Tetragonal TbMnIrAs2 from first principles

The starting structure is that of SmIr2P2 (P4/nmm), with Sm replaced by Tb, the Ir on one of its sites replaced by Mn, and P replaced by As.

Method
VASP relaxed the atoms and the lattice in PBE, with PBE PAW potentials (Mn_pv, As, Tb_3, Ir), a 520 eV cutoff, Gaussian smearing of 0.1 eV and 7×7×3 k-points along the computed cell's own vectors. The spins are collinear and spin–orbit coupling is left out, so no moment has an orbital part. An atom's moment is the part within a sphere round it, so the atoms' moments needn't add up to the cell's. In a test, such moments on V to Ni lay typically 0.2 to 0.4 μB from measured ordered moments. In a test, a search of spin orders like the one below ended with antiparallel spins for three in four known antiferromagnets, and with parallel ones for seven in eight ferromagnets.

Computing times, on virtual CPUs of a shared Intel Xeon server
Method | k-points | Work | Runs | Total CPU time
PBE (VASP) | 7×7×3 | 1 cell of 10 atoms, relaxed | 12 | 2 h
A total includes any relaxation, mostly from another method's geometry, and further runs for band edges, spin states, other properties or references, whose cells and meshes can differ.

The 4f electrons of Tb are frozen in the core, as in Tb³⁺, so no computed moment includes theirs. By Hund's rules the free ion has 9 μB, from spin and orbit together, and a crystal's field can lower that. The PBE formation energy is against the pure elements, each relaxed by the same method, and has no fitted corrections. In a test on known compounds, such values lay typically 0.05 eV per atom from measured enthalpies, and over 0.18 in one case of ten. It doesn't show whether the crystal is stable against other compounds.

Structure
The crystal is tetragonal (P4/nmm). Its 10-atom cell in extended XYZ format, in Å:
10
Lattice="4.235 0 0 0 4.235 0 0 0 10.2412" pbc="T T T"
Mn 0 0 5.121
Mn 2.118 2.118 5.121
As 0 0 0
As 2.118 2.118 0
As 0 2.118 6.487
As 2.118 0 3.754
Tb 0 2.118 2.431
Tb 2.118 0 7.81
Ir 0 2.118 8.956
Ir 2.118 0 1.285

Spin moments in μB, without the 4f electrons of Tb, in the same order of atoms:
PBE: 3.08 −3.08 0.00 0.00 0.00 0.00 0.00 0.00 0.00 0.00

Results
Property | Method and value
Net spin moment of the 10-atom cell, without the 4f electrons of Tb | PBE gives 0.00 μB
Formation energy | PBE gives −0.621 eV/atom
Volume | PBE gives 18.37 Å³ per atom

In PBE the state given has antiparallel spins that cancel, and no gap or one of under 0.1 eV. Its spins started with sizes of 4 μB on Mn. The crystal was first relaxed from a start with parallel spins, and two other patterns of signs were then tried at that geometry. The lower lay 67 meV per atom of Mn below the first state, so it was relaxed in its turn and is the one given. The first had parallel spins, with a net moment of 6.76 μB for this cell. An order that wasn't tried may lie lower. The relaxation kept the symmetry of the atoms and their starting spins. Any distortions of under 0.02 Å were then averaged out.